Crystal record: V3CN2 (P-6m2)

V3CN2 was derived from Nb3CN2 (P-6m2; itself made from NbN by substitution) by replacing Nb by V.

The geometry is from PBEsol (VASP, 520 eV cutoff) under symmetry constraints. Values from the machine-learned potential SevenNet-l3i5 follow a separate relaxation.

Computing times, on virtual CPUs of a shared server
Method | k-points | One run
PBEsol (VASP) | 14×14×4 | 58 s on 1 CPU
r2SCAN+rVV10 (VASP) | 14×14×4 | 3.4 min on 1 CPU
SevenNet-l3i5 | n/a | under 1 s on 1 CPU
One run is the wall time to compute the 6-atom cell from scratch, at fixed geometry with those k-points, plus any analysis of its bands, orbitals and charges, which differs between methods.

The density of states is a broadened average over interpolated bands, and can be 20% or more from the value at the Fermi level itself. The formation energy's elemental references include diamond-cubic C.

data_V3CN2
_symmetry_space_group_name_H-M 'P-6m2'
_symmetry_Int_Tables_number 187
_cell_length_a 2.742
_cell_length_b 2.742
_cell_length_c 7.892
_cell_angle_alpha 90
_cell_angle_beta 90
_cell_angle_gamma 120
loop_
_atom_site_label
_atom_site_fract_x
_atom_site_fract_y
_atom_site_fract_z
C1 0.6667 0.3333 0
N1 0.6667 0.3333 0.3366
V1 0 0 0.1668
V2 0 0 0.5

Property | PBEsol | SevenNet-l3i5
Formation energy (eV/atom) | −0.998 | −0.907
Volume per atom (Å³) | 8.56 | 8.92
Bulk modulus (GPa) | n/a | 322
Density of states at E_F (states/eV per atom) | 0.60 | n/a

It has no band gap in PBEsol, and the states at the Fermi level are mainly V d.

At 0 K, SevenNet-l3i5 finds no imaginary vibration in a supercell of 24 atoms.